Computed properties of CdIn2SiO6 (P4/mmm)

The starting structure is that of LaAlO3 (Pm-3m), with Al replaced by equal parts of Cd and Si and La replaced by In in one ordered arrangement.

Structure relaxed by PBE in the program VASP. Relaxed separately: the machine-learned potential MACE-MPA-0.

Computing times, on virtual CPUs of a shared server
Method | k-points | One run
PBE (VASP) | 8×8×4 | 2.8 min on 1 CPU
MACE-MPA-0 | n/a | 1.2 s on 1 CPU
One run is the wall time to compute the 10-atom cell from scratch, at fixed geometry with those k-points, plus any analysis of its bands, orbitals and charges, which differs between methods.

A machine-learned potential finds that this structure, once disturbed, distorts and gains at least 737 meV per atom. The density of states is a broadened average over interpolated bands, and can be 20% or more from the value at the Fermi level itself. The k-mesh alone can make changes of about 3% in the density of states, so its trend here is hardly resolved.

Formation energy (eV/atom): PBE gives −0.948, MACE-MPA-0 gives −1.118
Volume per atom (Å³): PBE gives 12.25, MACE-MPA-0 gives 12.26
Density of states at E_F (states/eV per atom): PBE gives 0.21

It has no band gap in PBE, and the states at the Fermi level are mainly O p and In s.

At 0 K, MACE-MPA-0 finds it unstable, with imaginary vibration at the zone centre (down to 369i cm⁻¹).

data_CdIn2SiO6
_symmetry_space_group_name_H-M 'P4/mmm'
_symmetry_Int_Tables_number 123
_cell_length_a 3.944
_cell_length_b 3.944
_cell_length_c 7.873
_cell_angle_alpha 90
_cell_angle_beta 90
_cell_angle_gamma 90
loop_
_atom_site_label
_atom_site_fract_x
_atom_site_fract_y
_atom_site_fract_z
O1 0 0.5 0
O2 0 0 0.2884
O3 0 0.5 0.5
Si1 0 0 0.5
Cd1 0 0 0
In1 0.5 0.5 0.2639